Ta2Nb5P7 (C2/m)

This crystal was derived from Ta2Nb5N7 (C2/m; itself made from NbN by substitution) by replacing N by P.

Structure relaxed by PBEsol in the program VASP. Relaxed separately: the machine-learned potential MACE-MPA-0.

Computing times, on virtual CPUs of a shared server
Method | k-points | One run
PBEsol (VASP) | 9×9×3 | 2.5 min on 12 CPUs
MACE-MPA-0 | n/a | under 1 s on 1 CPU
One run is the wall time to compute the 14-atom cell from scratch, at fixed geometry with those k-points, plus any analysis of its bands, orbitals and charges, which differs between methods.

A machine-learned potential finds that this structure, once disturbed, distorts and gains at least 26 meV per atom. The density of states is a broadened average over interpolated bands, and can be 20% or more from the value at the Fermi level itself. The formation energy's elemental references include orthorhombic P.

Property | PBEsol | MACE-MPA-0
Formation energy (eV/atom) | −0.684 | −0.643
Volume per atom (Å³) | 15.90 | 15.89
Bulk modulus (GPa) | n/a | 140
Density of states within 0.4 eV of E_F (states/eV per atom) | 0.60 | n/a

It has no band gap in PBEsol.

At 0 K, MACE-MPA-0 finds it unstable, with imaginary vibration at the zone centre (down to 108i cm⁻¹).

data_Ta2Nb5P7
_symmetry_space_group_name_H-M 'C2/m'
_symmetry_Int_Tables_number 12
_cell_length_a 11.732
_cell_length_b 3.43
_cell_length_c 11.177
_cell_angle_alpha 90
_cell_angle_beta 98.19
_cell_angle_gamma 90
loop_
_atom_site_label
_atom_site_fract_x
_atom_site_fract_y
_atom_site_fract_z
P1 0.158 0 0.0505
P2 0.4445 0 0.2052
P3 0 0 0.5
P4 0.2914 0 0.6082
Nb1 0.7872 0 0.1659
Nb2 0.0977 0 0.2586
Nb3 0 0.5 0
Ta1 0.3626 0 0.3909